Crystal record: TaNbZnNi (P4mm)

TaNbZnNi was modelled from TaNbPdNi (P4mm) by replacing Pd by Zn.

Our DFT code relaxed the cell in r2SCAN, with our DFT code's soft PAW datasets, plane waves to 500 eV, Gaussian smearing of 0.1 eV. A copy was also relaxed with PBEsol (our DFT code).

Computing times, on virtual CPUs of a shared AMD EPYC server
Method | k-points | One run
r2SCAN (our DFT code) | 11×11×6 | 42 s on 1 CPU
PBEsol (our DFT code) | 11×11×6 | 31 s on 1 CPU
OFR2 (VASP) | 11×11×6 | not given
rSCAN (VASP) | 11×11×6 | not given
HSE06 (our DFT code) | 9×9×5 | 58 s on 2 CPUs
HISS+SOC (our DFT code) | 9×9×5 | 1.8 min on 8 CPUs
One run is the wall time to compute the 4-atom cell from scratch, at fixed geometry with those k-points, plus any analysis of its bands, orbitals and charges, which differs between methods.

The cell's proportions changed by 48% as it relaxed. The properties listed below are for a state with no moment on Ni. The plasma energy is the unscreened one, from the bands' slopes on the Fermi surface, which was sampled on a fine grid of its own, and not on the k-mesh. It is not the plasmon's energy, which is shifted by transitions between bands. Among metals that have been measured, Drude fits to optical data mostly come within 10% of such values for simple and noble metals. They are up to about 40% lower for transition metals and their compounds, and lower still for strongly correlated ones. The mean over directions is a root mean square. Spin-orbit coupling can matter with Ta: in tests on metals with 5d elements, it lowered the plasma energy by 5% typically and 17% at most. The resistivity is only the part that phonons cause in a perfect, ordered crystal, by the Boltzmann equation with harmonic phonons and no thermal expansion. In tests, half of 74 compounds measured 1.1 to 2 times r2SCAN's value, or 1.2 to 2.1 times PBEsol's, in part from their defects. A quarter measured more, carbides often several times as much, and a few about a third less than was computed. Spin-orbit coupling is left out, and can matter with Ta: in tests with Ta, W, Re, Ir and Pt, leaving it out put the resistivity 4 to 36% low. The mean over directions is the inverse of the mean conductivity, and is near a polycrystal's value.

Property | Method and value
Formation energy (eV/atom) | r2SCAN gives −0.120, PBEsol gives −0.123
Volume per atom (Å³) | r2SCAN gives 14.99, PBEsol gives 14.72
Resistivity from phonons at 300 K (mean over directions), in μΩ cm | r2SCAN gives 34.5, PBEsol gives 32.8
Drude plasma energy (mean over directions), in eV | r2SCAN gives 5.04, PBEsol gives 5.18

It has no band gap in r2SCAN, and the states at the Fermi level are mainly Nb d, Ta d and Ni d. It has none in HSE06 or HISS+SOC either.

At 0 K, r2SCAN finds no imaginary vibration in a supercell of 200 atoms.

The crystal is tetragonal (P4mm). Its primitive cell in POSCAR format:
TaNbZnNi
1.0
2.7998 0 0
0 2.7998 0
0 0 7.6473
Ni Nb Zn Ta
1 1 1 1
Direct
0.5 0.5 0.7682
0.5 0.5 0.305
0 0 0.5719
0 0 0.9998